Relaxed structures: Ge2Si5C5

Shear strain was applied to Ge2Si5C5 between [010] and [100]. The strain is the decrease of the right angle between them, in hundredths of a radian. Indices refer to the conventional cell of the ordered crystal (Cm). Only the atoms relaxed in the strained cells.

Ge2Si5C5 (Cm), unstable to distortion according to a learned potential, relaxed in r2SCAN+D3(BJ):
{"group": "Cm", "cell": {"a": 14.96, "b": 2.967, "c": 9.974, "beta": 124.61}, "sites": [["C", "2a", 0.0049, 0.5, 0.2265], ["C", "2a", 0.1809, 0, 0.5591], ["C", "2a", 0.2071, 0, 0.0964], ["C", "2a", 0.2561, 0.5, 0.4003], ["C", "2a", 0.4675, 0.5, 0.1513], ["Ge", "2a", 0.3161, 0, 0.5439], ["Ge", "2a", 0.4737, 0, 0.8215], ["Si", "2a", 0.1229, 0, 0.8761], ["Si", "2a", 0.1361, 0.5, 0.4285], ["Si", "2a", 0.2256, 0, 0.7719], ["Si", "2a", 0.2288, 0.5, 0.2008], ["Si", "2a", 0.3801, 0.5, 0.9236]]}

Ge2Si5C5 (Cm), unstable to distortion according to a learned potential, relaxed in rVV10:
{"group": "Cm", "cell": {"a": 15.619, "b": 2.989, "c": 10.116, "beta": 125.38}, "sites": [["C", "2a", 0.0061, 0.5, 0.2309], ["C", "2a", 0.1843, 0, 0.5612], ["C", "2a", 0.2049, 0, 0.0918], ["C", "2a", 0.2496, 0.5, 0.3941], ["C", "2a", 0.4678, 0.5, 0.1564], ["Ge", "2a", 0.3149, 0, 0.5411], ["Ge", "2a", 0.4751, 0, 0.8254], ["Si", "2a", 0.1246, 0, 0.8699], ["Si", "2a", 0.1378, 0.5, 0.4301], ["Si", "2a", 0.2254, 0.5, 0.1965], ["Si", "2a", 0.23, 0, 0.7747], ["Si", "2a", 0.3794, 0.5, 0.928]]}

Ge2Si5C5 (Cm), +1.12% shear strain between [010] and [100], relaxed in r2SCAN+D3(BJ):
12
Lattice="2.9668 0.016 0.0001 -1.4725 1.8351 -8.2018 -1.44 7.4735 0.026" pbc="T T T"
Si 0.062 7.961 -7.553
Si -1.484 4.373 -7.176
Ge 0.002 2.456 -6.735
Si -1.419 6.496 -6.313
C -1.428 7.029 -4.565
Ge 0 1.663 -4.459
Si 0.054 7.103 -3.492
C 1.483 1.583 -3.28
C 0.057 6.277 -1.838
Si 1.474 2.301 -1.64
C 1.535 6.15 -1.221
C -0.011 2.557 -0.782

Ge2Si5C5 (Cm), +1.12% shear strain between [010] and [100], relaxed in rVV10:
12
Lattice="2.9889 0.0167 0 -1.4835 1.943 -8.248 -1.4507 7.8002 0.0009" pbc="T T T"
Si 0.069 8.298 -7.653
Si -1.494 4.652 -7.175
Ge -0.022 2.585 -6.808
Si -1.424 6.854 -6.389
C -1.436 7.391 -4.627
Ge -0.002 1.748 -4.464
Si 0.057 7.441 -3.546
C 1.493 1.598 -3.251
C 0.063 6.551 -1.903
Si 1.486 2.378 -1.621
C 1.549 6.399 -1.288
C -0.011 2.664 -0.757

Ge2Si5C5 (Cm), +2.25% shear strain between [010] and [100], relaxed in r2SCAN+D3(BJ):
12
Lattice="2.9668 0.0322 0.0001 -1.4616 1.827 -8.2018 -1.3962 7.4654 0.026" pbc="T T T"
Si 0.128 7.963 -7.552
Si -1.486 4.366 -7.175
Ge -0.005 2.456 -6.735
Si -1.351 6.488 -6.315
C -1.371 7.019 -4.566
Ge -0.001 1.662 -4.459
Si 0.11 7.102 -3.493
C 1.483 1.59 -3.28
C 0.116 6.279 -1.837
Si 1.465 2.307 -1.64
C 1.588 6.161 -1.219
C -0.023 2.554 -0.782

Ge2Si5C5 (Cm), +2.25% shear strain between [010] and [100], relaxed in rVV10:
12
Lattice="2.9889 0.0336 0 -1.4725 1.9346 -8.248 -1.4066 7.7917 0.0009" pbc="T T T"
Si 0.139 8.299 -7.652
Si -1.495 4.647 -7.175
Ge -0.044 2.584 -6.808
Si -1.352 6.846 -6.39
C -1.378 7.382 -4.628
Ge -0.004 1.747 -4.463
Si 0.115 7.44 -3.547
C 1.492 1.605 -3.25
C 0.126 6.551 -1.903
Si 1.477 2.386 -1.621
C 1.605 6.408 -1.288
C -0.022 2.665 -0.758

Ge2Si5C5 (Cm), +3.38% shear strain between [010] and [100], relaxed in r2SCAN+D3(BJ):
12
Lattice="2.9668 0.0484 0.0002 -1.4506 1.8189 -8.2019 -1.3524 7.4573 0.026" pbc="T T T"
Si 0.194 7.965 -7.552
Si -1.488 4.362 -7.174
Ge -0.011 2.457 -6.735
Si -1.283 6.479 -6.317
C -1.315 7.01 -4.567
Ge -0.002 1.66 -4.459
Si 0.165 7.1 -3.494
C 1.482 1.596 -3.28
C 0.174 6.279 -1.837
Si 1.455 2.313 -1.639
C 1.644 6.171 -1.219
C -0.034 2.555 -0.782

Ge2Si5C5 (Cm), +3.38% shear strain between [010] and [100], relaxed in rVV10:
12
Lattice="2.9889 0.0505 0 -1.4615 1.9261 -8.248 -1.3625 7.7833 0.0009" pbc="T T T"
Si 0.208 8.301 -7.651
Si -1.495 4.644 -7.175
Ge -0.064 2.583 -6.807
Si -1.282 6.837 -6.391
C -1.319 7.371 -4.629
Ge -0.005 1.745 -4.463
Si 0.172 7.439 -3.548
C 1.491 1.611 -3.25
C 0.19 6.552 -1.903
Si 1.468 2.393 -1.621
C 1.658 6.419 -1.286
C -0.033 2.665 -0.758
